Relaxed structures: Sn3Ge3Si4

In Sn3Ge3Si4, every Sn atom was replaced by C or Pb. Each began in the structure of Sn3Ge3Si4, and the atoms and the lattice relaxed within its symmetry.

Pb3Ge3Si4 (Imm2), held on the lattice of Sn3Ge3Si4, relaxed in PBE (VASP):
{"group": "Imm2", "cell": {"a": 4.142, "b": 4.172, "c": 29.757}, "sites": [["Ge", "2a", 0, 0, 0.3697], ["Ge", "2b", 0, 0.5, 0.4957], ["Ge", "2b", 0, 0.5, 0.6877], ["Pb", "2a", 0, 0, 0.7442], ["Pb", "2b", 0, 0.5, 0.0914], ["Pb", "2b", 0, 0.5, 0.3137], ["Si", "2a", 0, 0, 0.1449], ["Si", "2a", 0, 0, 0.5379], ["Si", "2a", 0, 0, 0.9523], ["Si", "2b", 0, 0.5, 0.9127]]}
